Relaxed structures: MnN

In MnN, one N atom in 16 was replaced by B or S. All runs used one cell of 32 atoms, in which the atoms and the lattice relaxed.

B substituting for N in MnN (I4/mmm), 1 in 16, spin-polarized, relaxed in PBEsol:
{"group": "I4/mmm", "cell": {"a": 8.206, "c": 8.076}, "sites": [["B", "2b", 0, 0, 0.5], ["Mn", "4d", 0, 0.5, 0.25], ["Mn", "4e", 0, 0, 0.2447], ["Mn", "8f", 0.25, 0.25, 0.25], ["Mn", "8i", 0, 0.2505, 0], ["Mn", "8j", 0, 0.245, 0.5], ["N", "2a", 0, 0, 0], ["N", "4c", 0, 0.5, 0], ["N", "8h", 0.2498, 0.2498, 0.5], ["N", "16n", 0, 0.2496, 0.25]]}

B substituting for N in MnN (I4/mmm), 1 in 16, spin-polarized, relaxed in r2SCAN:
{"group": "I4/mmm", "cell": {"a": 8.407, "c": 8.315}, "sites": [["B", "2b", 0, 0, 0.5], ["Mn", "4d", 0, 0.5, 0.25], ["Mn", "4e", 0, 0, 0.2442], ["Mn", "8f", 0.25, 0.25, 0.25], ["Mn", "8i", 0, 0.251, 0], ["Mn", "8j", 0, 0.2475, 0.5], ["N", "2a", 0, 0, 0], ["N", "4c", 0, 0.5, 0], ["N", "8h", 0.2476, 0.2476, 0.5], ["N", "16n", 0, 0.248, 0.2505]]}

S substituting for N in MnN (I4/mmm), 1 in 16, spin-polarized, relaxed in PBEsol:
{"group": "I4/mmm", "cell": {"a": 8.309, "c": 8.188}, "sites": [["Mn", "4d", 0, 0.5, 0.25], ["Mn", "4e", 0, 0, 0.2269], ["Mn", "8f", 0.25, 0.25, 0.25], ["Mn", "8i", 0, 0.2501, 0], ["Mn", "8j", 0, 0.2716, 0.5], ["N", "2a", 0, 0, 0], ["N", "4c", 0, 0.5, 0], ["N", "8h", 0.2479, 0.2479, 0], ["N", "16n", 0, 0.2513, 0.2496], ["S", "2b", 0, 0, 0.5]]}

S substituting for N in MnN (I4/mmm), 1 in 16, spin-polarized, relaxed in r2SCAN:
{"group": "I4/mmm", "cell": {"a": 8.544, "c": 8.446}, "sites": [["Mn", "4d", 0, 0.5, 0.25], ["Mn", "4e", 0, 0, 0.2293], ["Mn", "8f", 0.25, 0.25, 0.25], ["Mn", "8i", 0, 0.2486, 0], ["Mn", "8j", 0, 0.2687, 0.5], ["N", "2a", 0, 0, 0], ["N", "4c", 0, 0.5, 0], ["N", "8h", 0.2455, 0.2455, 0], ["N", "16n", 0, 0.2542, 0.2476], ["S", "2b", 0, 0, 0.5]]}
